Relaxed structures: Ni5GeSi

In Ni5GeSi, every Ge atom was replaced by Ga or Pb. Each began in the structure of Ni5GeSi, and the atoms and the lattice relaxed within its symmetry.

Ni5GeSi (P4/mmm), relaxed in TM (VASP):
{"group": "P4/mmm", "cell": {"a": 3.603, "c": 6.144}, "sites": [["Ge", "1c", 0.5, 0.5, 0], ["Ni", "1a", 0, 0, 0], ["Ni", "4i", 0, 0.5, 0.279], ["Si", "1b", 0, 0, 0.5]]}

Ni5GaSi (P4/mmm), relaxed in PBEsol (VASP):
{"group": "P4/mmm", "cell": {"a": 3.621, "c": 6.118}, "sites": [["Ga", "1c", 0.5, 0.5, 0], ["Ni", "1a", 0, 0, 0], ["Ni", "4i", 0, 0.5, 0.2799], ["Si", "1b", 0, 0, 0.5]]}

Ni5GaSi (P4/mmm), relaxed in TM (VASP):
{"group": "P4/mmm", "cell": {"a": 3.612, "c": 6.142}, "sites": [["Ga", "1c", 0.5, 0.5, 0], ["Ni", "1a", 0, 0, 0], ["Ni", "4i", 0, 0.5, 0.2799], ["Si", "1b", 0, 0, 0.5]]}

Ni5PbSi (P4/mmm), relaxed in PBEsol (VASP):
{"group": "P4/mmm", "cell": {"a": 3.731, "c": 6.379}, "sites": [["Ni", "1a", 0, 0, 0], ["Ni", "4i", 0, 0.5, 0.298], ["Pb", "1c", 0.5, 0.5, 0], ["Si", "1b", 0, 0, 0.5]]}

Ni5PbSi (P4/mmm), relaxed in TM (VASP):
{"group": "P4/mmm", "cell": {"a": 3.733, "c": 6.367}, "sites": [["Ni", "1a", 0, 0, 0], ["Ni", "4i", 0, 0.5, 0.2979], ["Pb", "1c", 0.5, 0.5, 0], ["Si", "1b", 0, 0, 0.5]]}

Ni5PbSi (P4/mmm), held on the lattice of Ni5GeSi, relaxed in r2SCAN (VASP):
{"group": "P4/mmm", "cell": {"a": 3.62, "c": 6.134}, "sites": [["Ni", "1a", 0, 0, 0], ["Ni", "4i", 0, 0.5, 0.2974], ["Pb", "1c", 0.5, 0.5, 0], ["Si", "1b", 0, 0, 0.5]]}

Ni5PbSi (P4/mmm), held on the lattice of Ni5GeSi, relaxed in PBEsol (VASP):
{"group": "P4/mmm", "cell": {"a": 3.606, "c": 6.143}, "sites": [["Ni", "1a", 0, 0, 0], ["Ni", "4i", 0, 0.5, 0.2968], ["Pb", "1c", 0.5, 0.5, 0], ["Si", "1b", 0, 0, 0.5]]}

Ni5PbSi (P4/mmm), held on the lattice of Ni5GeSi, relaxed in TM (VASP):
{"group": "P4/mmm", "cell": {"a": 3.604, "c": 6.143}, "sites": [["Ni", "1a", 0, 0, 0], ["Ni", "4i", 0, 0.5, 0.297], ["Pb", "1c", 0.5, 0.5, 0], ["Si", "1b", 0, 0, 0.5]]}
